Computed properties of Mg5Hg (P2/m)

This crystal was modelled from Mg5Zn (P2/m; itself made from Mg by substitution) by replacing Zn by Hg.

How was it computed?
VASP relaxed the cell in PBEsol, with PBE PAW potentials (Mg, Hg), a 450 eV cutoff, Gaussian smearing of 0.1 eV. A copy was also relaxed with the machine-learned potential PET-OMat-S.

Computing times, on virtual CPUs of a shared server
Method | k-points | One run
PBEsol (VASP) | 6×11×2 | 3.5 min on 1 CPU
LAK (VASP) | 6×11×2 | 11 min on 6 CPUs
PET-OMat-S | n/a | under 1 s on 1 CPU
One run is the wall time to compute the 12-atom cell from scratch, at fixed geometry with those k-points, plus any analysis of its bands, orbitals and charges, which differs between methods.

The density of states is a broadened average over interpolated bands, and can be 20% or more from the value at the Fermi level itself.

Where are the atoms?
The crystal is monoclinic (P2/m). Its primitive cell in extended XYZ format, in Å:
12
Lattice="-5.3316 0 -0.1166 0 -3.2126 0 0.3225 0 15.2206" pbc="T T T"
Mg -3.619 0 1.21
Mg -4.514 -1.606 3.784
Mg -3.92 -1.606 8.574
Mg -3.178 0 11.255
Mg -4.056 -1.606 13.822
Mg -0.953 -1.606 1.282
Mg -1.831 0 3.849
Mg -1.089 -1.606 6.53
Mg -0.495 -1.606 11.321
Mg -1.39 0 13.894
Hg -3.724 0 6.11
Hg -1.285 0 8.994

What is known of its stability?
At 0 K, local-orbital PBE in the program SIESTA finds no imaginary vibration at the zone centre.

What does the calculation predict?
Property | PBEsol | PET-OMat-S
Formation energy (eV/atom) | −0.107 | −0.074
Volume per atom (Å³) | 21.71 | 22.25
Bulk modulus (GPa) | n/a | 37
Density of states within 0.4 eV of E_F (states/eV per atom) | 0.35 | n/a
Highest phonon at Γ (cm⁻¹) | n/a | 254

It has no band gap in PBEsol.